Relaxed structures: Sc6GaAlC2

One point defect at a time was put into Sc6GaAlC2: Sc vacancy (site 1 of 3); Ga interstitial. The perfect cell has 30 atoms. Its lattice was held, and the atoms relaxed.

A neutral Sc vacancy (site 1 of 3) in Sc6GaAlC2 (P4/mmm), 30-atom cell, relaxed in PBEsol (VASP):
{"group": "Cmmm", "cell": {"a": 6.297, "b": 18.892, "c": 8.908}, "sites": [["Al", "2a", 0, 0, 0], ["Al", "4i", 0, 0.3287, 0], ["C", "4l", 0, 0.5, 0.2593], ["C", "8n", 0, 0.1661, 0.251], ["Ga", "2d", 0, 0, 0.5], ["Ga", "4j", 0, 0.3332, 0.5], ["Sc", "2c", 0, 0.5, 0.5], ["Sc", "4i", 0, 0.1688, 0], ["Sc", "4j", 0, 0.1607, 0.5], ["Sc", "8m", 0.25, 0.25, 0.2583], ["Sc", "16r", 0.2459, 0.418, 0.2418]]}

A neutral Ga interstitial in Sc6GaAlC2 (P4/mmm), 30-atom cell, relaxed in PBEsol (VASP):
{"group": "Cmmm", "cell": {"a": 6.297, "b": 18.892, "c": 8.908}, "sites": [["Al", "2a", 0, 0, 0], ["Al", "4i", 0, 0.3299, 0], ["C", "4l", 0, 0.5, 0.2473], ["C", "8n", 0, 0.1675, 0.2491], ["Ga", "4j", 0, 0.336, 0.5], ["Ga", "4k", 0, 0, 0.3733], ["Sc", "2b", 0, 0.5, 0], ["Sc", "2c", 0, 0.5, 0.5], ["Sc", "4i", 0, 0.1744, 0], ["Sc", "4j", 0, 0.1527, 0.5], ["Sc", "8m", 0.25, 0.25, 0.267], ["Sc", "16r", 0.2381, 0.4114, 0.2335]]}
